Relaxed structures: MoPt6Ni5

In MoPt6Ni5, one Pt atom in 18 (next to 2 Mo, 6 Ni and 4 Pt) was replaced by Fe, Cu or Ga. All runs used one cell of 36 atoms, in which the atoms and the lattice relaxed.

MoPt6Ni5 (Cmmm), spin-polarized, relaxed in PBEsol:
{"group": "Cmmm", "cell": {"a": 3.798, "b": 11.369, "c": 7.32}, "sites": [["Mo", "2a", 0, 0, 0], ["Ni", "2d", 0, 0, 0.5], ["Ni", "4i", 0, 0.3365, 0], ["Ni", "4j", 0, 0.3363, 0.5], ["Pt", "4l", 0, 0.5, 0.2504], ["Pt", "8n", 0, 0.1678, 0.2531]]}

Fe substituting for Pt (next to 2 Mo, 6 Ni and 4 Pt) in MoPt6Ni5 (Cmmm), 1 in 18, spin-polarized, relaxed in PBEsol:
36
Lattice="5.677 -5.6793 0 -5.677 -5.6793 0 3.7846 0 -7.301" pbc="T T T"
Ni 3.782 -7.552 -7.287
Ni 0.001 -7.484 -7.288
Ni 7.571 -7.548 -7.291
Mo -1.87 -5.679 -7.3
Mo 1.873 -5.679 -7.295
Mo 5.681 -5.679 -7.295
Ni 0.001 -3.875 -7.288
Ni 3.782 -3.806 -7.287
Ni 7.571 -3.811 -7.291
Pt 3.822 -9.487 -5.459
Pt 1.852 -7.545 -5.454
Pt 3.778 -5.679 -5.465
Pt 7.579 -5.679 -5.468
Pt 1.852 -3.814 -5.454
Pt 3.822 -1.871 -5.459
Pt 5.678 -7.59 -5.45
Fe -0.009 -5.679 -5.403
Pt 5.678 -3.769 -5.45
Ni 1.907 -9.484 -3.664
Ni -0.004 -7.5 -3.672
Ni 3.774 -7.548 -3.663
Ni -1.831 -5.679 -3.68
Ni 1.834 -5.679 -3.668
Ni 5.675 -5.679 -3.656
Ni -0.004 -3.859 -3.672
Ni 3.774 -3.811 -3.663
Ni 1.907 -1.874 -3.664
Pt 0.005 -9.454 -1.853
Pt -3.773 -5.679 -1.855
Pt 0.005 -1.904 -1.853
Pt -1.892 -7.594 -1.849
Pt 1.888 -7.584 -1.849
Pt -0.009 -5.679 -1.804
Pt 3.783 -5.679 -1.829
Pt -1.892 -3.765 -1.849
Pt 1.888 -3.774 -1.849

Fe substituting for Pt (next to 2 Mo, 6 Ni and 4 Pt) in MoPt6Ni5 (Cmmm), 1 in 18, spin-polarized, relaxed in r2SCAN (doubtful):
36
Lattice="5.7099 -5.7309 0.0002 -5.7099 -5.7309 -0.0002 3.8064 0 -7.3467" pbc="T T T"
Ni 3.804 -7.61 -7.33
Ni 7.613 -7.611 -7.336
Ni 0.002 -7.547 -7.34
Mo 5.713 -5.731 -7.336
Ni 0.002 -3.915 -7.34
Ni 3.804 -3.852 -7.33
Ni 7.613 -3.851 -7.336
Pt 3.85 -9.569 -5.502
Pt 5.712 -7.655 -5.481
Pt 1.854 -7.615 -5.495
Pt 3.792 -5.731 -5.5
Pt 7.631 -5.731 -5.509
Pt 1.854 -3.847 -5.495
Pt 5.712 -3.807 -5.481
Pt 3.85 -1.893 -5.502
Fe -0.013 -5.731 -5.429
Ni 1.922 -9.579 -3.69
Ni -0.009 -7.569 -3.689
Ni 3.798 -7.609 -3.688
Ni -1.834 -5.731 -3.701
Ni 1.836 -5.731 -3.692
Ni 5.707 -5.731 -3.676
Ni -0.009 -3.893 -3.689
Ni 3.798 -3.852 -3.688
Ni 1.922 -1.883 -3.69
Pt 0.008 -9.539 -1.853
Pt -1.907 -7.669 -1.861
Pt 1.899 -7.651 -1.868
Pt -3.794 -5.731 -1.861
Pt -1.907 -3.792 -1.861
Pt 1.899 -3.811 -1.868
Pt 0.008 -1.922 -1.853
Pt -0.008 -5.731 -1.803
Pt 3.802 -5.731 -1.828
Mo -5.691 -5.731 -0.005
Mo -1.914 -5.731 -0.002

Cu substituting for Pt (next to 2 Mo, 6 Ni and 4 Pt) in MoPt6Ni5 (Cmmm), 1 in 18, spin-polarized, relaxed in PBEsol:
36
Lattice="5.679 -5.6727 0.0004 -5.679 -5.6727 -0.0004 3.7854 0 -7.3028" pbc="T T T"
Ni 0.002 -7.48 -7.283
Ni 3.786 -7.538 -7.294
Ni 7.568 -7.537 -7.295
Mo 1.893 -5.673 -7.298
Mo 5.679 -5.673 -7.296
Ni 0.002 -3.866 -7.283
Ni 3.786 -3.807 -7.294
Ni 7.568 -3.808 -7.295
Pt 3.813 -9.477 -5.464
Pt 5.679 -7.592 -5.454
Pt 1.864 -7.539 -5.459
Pt 3.788 -5.673 -5.465
Pt 7.572 -5.673 -5.468
Pt 1.864 -3.807 -5.459
Pt 5.679 -3.753 -5.454
Pt 3.813 -1.869 -5.464
Cu -0.003 -5.673 -5.421
Ni 1.903 -9.478 -3.662
Ni -0.004 -7.508 -3.667
Ni 3.781 -7.537 -3.661
Ni -1.861 -5.673 -3.671
Ni 1.857 -5.673 -3.661
Ni 5.681 -5.673 -3.654
Ni -0.004 -3.837 -3.667
Ni 3.781 -3.808 -3.661
Ni 1.903 -1.867 -3.662
Pt -1.897 -7.585 -1.85
Pt 1.89 -7.569 -1.857
Pt -1.897 -3.761 -1.85
Pt 1.89 -3.776 -1.857
Pt 0.007 -9.438 -1.848
Pt -3.778 -5.673 -1.838
Pt -0.016 -5.673 -1.816
Pt 3.794 -5.673 -1.825
Pt 0.007 -1.907 -1.848
Mo 5.676 -5.673 -0.006

Cu substituting for Pt (next to 2 Mo, 6 Ni and 4 Pt) in MoPt6Ni5 (Cmmm), 1 in 18, spin-polarized, relaxed in r2SCAN (doubtful):
36
Lattice="5.711 -5.7205 0.001 -5.711 -5.7205 -0.001 3.8061 0 -7.3471" pbc="T T T"
Ni 3.809 -7.592 -7.336
Ni 7.61 -7.593 -7.337
Ni 0.001 -7.536 -7.328
Mo 1.902 -5.72 -7.345
Mo 5.709 -5.72 -7.334
Ni 0.001 -3.905 -7.328
Ni 3.809 -3.849 -7.336
Ni 7.61 -3.848 -7.337
Pt 3.841 -9.554 -5.506
Pt 5.711 -7.656 -5.481
Pt 1.867 -7.604 -5.502
Cu -0.004 -5.72 -5.469
Pt 3.801 -5.72 -5.499
Pt 7.619 -5.72 -5.503
Pt 1.867 -3.837 -5.502
Pt 5.711 -3.785 -5.481
Pt 3.841 -1.887 -5.506
Ni 1.919 -9.565 -3.685
Ni -0.008 -7.556 -3.69
Ni 3.802 -7.594 -3.684
Ni -1.859 -5.72 -3.698
Ni 1.853 -5.72 -3.692
Ni 5.712 -5.72 -3.671
Ni -0.008 -3.885 -3.69
Ni 3.802 -3.847 -3.684
Ni 1.919 -1.876 -3.685
Pt 0.01 -9.516 -1.851
Pt -1.913 -7.655 -1.86
Pt 1.902 -7.629 -1.873
Pt -1.913 -3.786 -1.86
Pt 1.902 -3.812 -1.873
Pt 0.01 -1.925 -1.851
Pt -3.8 -5.72 -1.842
Pt -0.017 -5.72 -1.815
Pt 3.817 -5.72 -1.819
Mo 5.71 -5.72 -0.006

Ga substituting for Pt (next to 2 Mo, 6 Ni and 4 Pt) in MoPt6Ni5 (Cmmm), 1 in 18, spin-polarized, relaxed in PBEsol:
36
Lattice="5.69 -5.6703 0.0007 -5.69 -5.6703 -0.0007 3.7924 0 -7.3238" pbc="T T T"
Ni 0.001 -7.46 -7.311
Ni 3.793 -7.539 -7.318
Ni 7.583 -7.536 -7.318
Mo 5.691 -5.67 -7.32
Ni 0.001 -3.881 -7.311
Ni 3.793 -3.802 -7.318
Ni 7.583 -3.805 -7.318
Pt 3.82 -9.479 -5.482
Pt 5.69 -7.588 -5.477
Pt 1.867 -7.529 -5.478
Pt 3.797 -5.67 -5.489
Pt 7.584 -5.67 -5.488
Pt 1.867 -3.812 -5.478
Pt 5.69 -3.752 -5.477
Pt 3.82 -1.862 -5.482
Ga -0.004 -5.67 -5.316
Ni 1.903 -9.47 -3.676
Ni -0.004 -7.524 -3.669
Ni 3.79 -7.538 -3.678
Ni -1.886 -5.67 -3.665
Ni 1.884 -5.67 -3.654
Ni 5.69 -5.67 -3.67
Ni -0.004 -3.817 -3.669
Ni 3.79 -3.802 -3.678
Ni 1.903 -1.871 -3.676
Pt 0.007 -9.435 -1.855
Pt -1.902 -7.584 -1.858
Pt 1.896 -7.57 -1.862
Pt -1.902 -3.757 -1.858
Pt 1.896 -3.77 -1.862
Pt 0.007 -1.906 -1.855
Pt -3.79 -5.67 -1.848
Pt -0.008 -5.67 -1.824
Pt 3.798 -5.67 -1.835
Mo -1.862 -5.67 -0.031
Mo 5.652 -5.67 -0.035

Ga substituting for Pt (next to 2 Mo, 6 Ni and 4 Pt) in MoPt6Ni5 (Cmmm), 1 in 18, spin-polarized, relaxed in r2SCAN (doubtful):
36
Lattice="5.7206 -5.7162 0.0007 -5.7206 -5.7162 -0.0007 3.8127 0 -7.3714" pbc="T T T"
Ni 3.813 -7.588 -7.362
Ni 7.626 -7.587 -7.363
Ni 0.002 -7.515 -7.362
Mo 5.723 -5.716 -7.36
Ni 0.002 -3.918 -7.362
Ni 3.813 -3.844 -7.362
Ni 7.626 -3.846 -7.363
Pt 3.849 -9.556 -5.523
Pt 1.868 -7.588 -5.517
Pt 5.722 -7.649 -5.507
Pt 3.809 -5.716 -5.525
Pt 7.632 -5.716 -5.523
Pt 1.868 -3.844 -5.517
Pt 5.722 -3.784 -5.507
Pt 3.849 -1.877 -5.523
Ga -0.004 -5.716 -5.382
Ni 1.918 -9.554 -3.701
Ni -0.01 -7.573 -3.69
Ni 3.813 -7.593 -3.704
Ni -1.88 -5.716 -3.688
Ni 1.88 -5.716 -3.682
Ni 5.719 -5.716 -3.69
Ni -0.01 -3.86 -3.69
Ni 3.813 -3.839 -3.704
Ni 1.918 -1.878 -3.701
Pt 0.009 -9.509 -1.858
Pt -1.917 -7.65 -1.869
Pt 1.906 -7.629 -1.882
Pt -3.811 -5.716 -1.854
Pt -1.917 -3.782 -1.869
Pt 1.906 -3.803 -1.882
Pt 0.009 -1.924 -1.858
Pt -0.005 -5.716 -1.819
Pt 3.815 -5.716 -1.834
Mo -1.873 -5.716 -0.036
Mo 5.678 -5.716 -0.041
